Crystal record: ScZn2CrO5 (P63/mmc)

The starting structure is that of Zn2InGaO5 (P63/mmc), with Ga replaced by Cr, and In replaced by Sc.

VASP relaxed the atoms and the lattice in PBE+U, with PBE PAW potentials (O, Sc_sv, Cr_pv, Zn), a 520 eV cutoff, Gaussian smearing of 0.05 eV, U = 3.7 eV on Cr d and 8×8×1 k-points along the computed cell's own vectors. r2SCAN was run once at that geometry, with no U, from the same starting spins. Its potential for Cr has the 3p shell in the core. The spins are collinear and spin–orbit coupling is left out, so no moment has an orbital part. An atom's moment is the part within a sphere round it, so the atoms' moments needn't add up to the cell's. In a test, such moments on V to Ni lay typically 0.2 to 0.4 μB from measured ordered moments. In a test, a search of spin orders like the one below ended with antiparallel spins for three in four known antiferromagnets, and with parallel ones for seven in eight ferromagnets.

Computing times, on virtual CPUs of a shared server
Method | k-points | Work | Runs | Total CPU time
PBE+U (VASP) | 8×8×1 | 1 cell of 18 atoms, relaxed | 4 | 59 min
r2SCAN (VASP) | 8×8×1 | 1 cell of 18 atoms, fixed geometry | 1 | 23 min
A total includes any relaxation, mostly from another method's geometry, and further runs for band edges, spin states, other properties or references, whose cells and meshes can differ.

In a metal, r2SCAN tends to overstate moments. The PBE+U formation energy is against the pure elements, each relaxed by the same method but with no U on Cr. It includes the fitted corrections of Wang et al. (2021) that the Materials Project uses: −0.687 eV for each O and −1.999 eV for each Cr. In a test on known compounds, such values lay typically 0.05 eV per atom from measured enthalpies, and over 0.18 in one case of ten. It doesn't show whether the crystal is stable against other compounds.

The crystal is hexagonal, P63/mmc (No. 194), with a = 3.315 Å, c = 22.653 Å. These and the sites are of the conventional cell, and the computed one has 18 atoms.

Element | Site | Position | Spin moment in PBE+U (μB) | Spin moment in r2SCAN (μB)
O | 4f | 2/3, 1/3, 0.0448 | 0.00 | 0.00
O | 4e | 0, 0, 0.1607 | −0.02 | 0.00
O | 2d | 2/3, 1/3, 1/4 | −0.12 | −0.05
Sc | 2a | 0, 0, 0 | 0.00 | 0.00
Cr | 2b | 0, 0, 1/4 | 3.02 | 2.91
Zn | 4f | 2/3, 1/3, 0.1324 | 0.01 | 0.01

Property | Method and value
Net spin moment of the 18-atom cell | PBE+U gives 6.00 μB, r2SCAN gives 6.00 μB
Formation energy | PBE+U gives −2.437 eV/atom
Volume | PBE+U gives 11.98 Å³ per atom

In PBE+U the state given has parallel spins, and no gap or one of under 0.1 eV. Its spins started with sizes of 4 μB on Cr. The crystal was first relaxed from a start with parallel spins, and one other pattern of signs was then tried at that geometry. The first state is the one given. The other had antiparallel spins that cancel, and lay within 1 meV per atom of Cr of it, above or below. So small a difference leaves the true order open. The relaxation kept the symmetry of the atoms and their starting spins. Any distortions of under 0.02 Å were then averaged out.